Relaxed structures: KLi2AsBr6

Films of KLi2AsBr6 with (11-20) faces were cut to different thicknesses. Each has the bulk's composition, and bare surfaces. Indices refer to the conventional cell of the ordered crystal (R-3). The in-plane lattice was held at the bulk's, and all atoms relaxed.

KLi2AsBr6 (R-3), relaxed in PBEsol (GPAW):
{"group": "R-3", "cell": {"a": 6.677, "c": 23.404}, "sites": [["As", "3b", 0, 0, 0.5], ["Br", "18f", 0.0018, 0.6752, 0.4356], ["K", "3a", 0, 0, 0], ["Li", "6c", 0, 0, 0.1684]]}

The (11-20) surface of KLi2AsBr6 (R-3), 6.7 Å film, relaxed in PBEsol (GPAW):
20
Lattice="10.9686 0 0 -2.8385 8.2259 0 0 0 18.6663" pbc="T T F"
Br 6.594 4.323 6.911
Br 4.214 1.26 6.969
Br -1.848 7.081 7.02
As 8.947 4.646 7.711
Li 6.467 1.744 7.909
Li 0.67 7.327 7.946
Br 0.761 4.723 8.141
Br 9.029 1.923 8.191
Br 3.822 7.197 8.665
K 3.768 3.801 8.771
K 0.297 0.312 9.895
Br 8.373 5.142 10.001
Br 6.004 2.19 10.475
Br 0.465 7.616 10.525
Li 0.556 5.012 10.721
Li 8.567 2.369 10.758
As 3.248 7.693 10.955
Br 3.074 5.258 11.647
Br -0.149 2.853 11.697
Br 5.601 8.015 11.755

The (11-20) surface of KLi2AsBr6 (R-3), 10.0 Å film, relaxed in PBEsol (GPAW):
30
Lattice="10.9686 0 0 -2.8385 8.2259 0 0 0 22.005" pbc="T T F"
Br 4.617 0.999 6.404
Br 7.147 3.834 6.602
Br -1.315 6.533 6.651
K 3.89 3.775 7.684
As 9.36 4.321 7.717
Li 1.111 7.206 7.719
Li 6.736 1.368 7.753
Br 0.937 4.566 8.725
Br 9.243 1.705 8.794
Br 3.679 7.142 8.813
Br 8.431 5.129 9.838
Br 5.716 2.427 9.993
Br 0.214 8.081 9.964
K 0 0 11.002
As 5.484 0 11.002
Li 8.09 2.598 10.993
Li 0.04 5.628 11.012
Br 7.916 0.145 12.041
Br 2.414 5.799 12.012
Br -0.301 3.097 12.167
Br 4.451 1.084 13.192
Br -1.112 6.521 13.211
Br 7.193 3.66 13.28
Li 7.019 1.02 14.286
As -1.23 3.905 14.288
K 4.24 4.451 14.321
Li 1.394 6.858 14.252
Br 9.445 1.693 15.354
Br 0.983 4.392 15.403
Br 3.513 7.227 15.601

The (11-20) surface of KLi2AsBr6 (R-3), 13.4 Å film, relaxed in PBEsol (GPAW):
40
Lattice="10.9686 0 0 -2.8385 8.2259 0 0 0 25.3437" pbc="T T F"
Br 4.565 0.99 6.479
Br 6.98 3.956 6.591
Br -1.52 6.705 6.687
As 9.199 4.443 7.651
Li 6.666 1.394 7.805
K 3.814 3.747 7.806
Li 0.964 7.223 7.755
Br 9.138 1.771 8.633
Br 0.854 4.659 8.575
Br 3.705 7.145 8.926
Br 8.326 5.181 9.805
Br 5.699 2.412 10.079
Br 0.21 8.027 10.071
K 10.893 0.13 10.787
Li 8.172 2.652 10.945
Li 0.103 5.486 10.979
As 2.689 8.185 11.077
Br -0.392 3.117 12.015
Br 7.889 0.242 12.165
Br 2.443 5.803 12.171
Br 7.145 3.871 13.179
Br -1.216 6.536 13.173
Br 4.457 0.996 13.329
As 9.506 4.154 14.267
Li 6.862 1.461 14.399
Li 1.123 6.852 14.365
K 4.14 3.983 14.556
Br 9.334 1.701 15.264
Br 1.017 4.312 15.272
Br 3.869 7.158 15.539
Br 8.49 5.193 16.418
Br 5.896 2.342 16.711
Br 0.372 7.68 16.769
K 0.251 0.366 17.538
Li 8.368 2.719 17.539
Li 0.263 5.116 17.588
As 2.997 7.896 17.693
Br 2.746 5.634 18.656
Br 8.053 0.157 18.753
Br -0.5 3.123 18.865
